Computed properties of LaLuS2F2 (C2/m)

LaLuS2F2 was built from LaSF (P63/mmc) by replacing 50% of the La by Lu in an ordered pattern.

Our DFT code relaxed the cell in r2SCAN, with our DFT code's soft PAW datasets, plane waves to 500 eV, Gaussian smearing of 0.02 eV. That geometry also served for the hybrid HSE06 (our DFT code). A copy was also relaxed with PBEsol (our DFT code).

Computing times, on virtual CPUs of a shared AMD EPYC server
Method | k-points | One run
r2SCAN (our DFT code) | 6×6×6 | 2.2 min on 1 CPU
PBEsol (our DFT code) | 6×6×6 | 73 s on 1 CPU
r2SCAN+D4 (our DFT code) | 6×6×6 | 91 s on 1 CPU
r2SCAN-L (VASP) | 6×6×6 | not given
HSE06 (our DFT code) | 4×4×4 | 82 s on 2 CPUs
DD-RSH-CAM+SOC (our DFT code) | 4×4×4 | 5.8 min on 8 CPUs
One run is the wall time to compute the 12-atom cell from scratch, at fixed geometry with those k-points, plus any analysis of its bands, orbitals and charges, which differs between methods. One run of DD-RSH-CAM+SOC (our DFT code) leaves out the run for its permittivity.

A machine-learned potential finds that this structure, once disturbed, distorts and gains at least 56 meV per atom. The formation energy's elemental references include the S8 molecule.

Property | r2SCAN | HSE06 | PBEsol
Band gap (eV) | 2.59 | 3.18 | 1.97
Formation energy (eV/atom) | −3.276 | n/a | −2.971
Volume per atom (Å³) | 17.84 | n/a | 17.29
Mean static permittivity | 31.7 | n/a | 27.5
Bulk modulus (GPa) | n/a | n/a | 101
Harmonic-mean electron mass (m_e) | 0.472 | n/a | 0.423

In r2SCAN the gap is direct in this ordered cell; the valence edge is mainly S p; the conduction edge is mainly La d and Lu d.

At 0 K, r2SCAN finds no imaginary vibration at the zone centre, though the machine-learned potential PET-MAD-S 1.6 finds a vibration that is very soft or unstable.

data_LaLuS2F2
_symmetry_space_group_name_H-M 'C2/m'
_symmetry_Int_Tables_number 12
_cell_length_a 16.803
_cell_length_b 4.025
_cell_length_c 6.928
_cell_angle_alpha 90
_cell_angle_beta 113.98
_cell_angle_gamma 90
loop_
_atom_site_label
_atom_site_fract_x
_atom_site_fract_y
_atom_site_fract_z
F1 0.1206 0 0.4378
F2 0.3691 0 0.0122
S1 0 0 0
S2 0 0.5 0.5
S3 0.2537 0 0.2742
Lu1 0.6257 0 0.2992
La1 0.1253 0 0.7937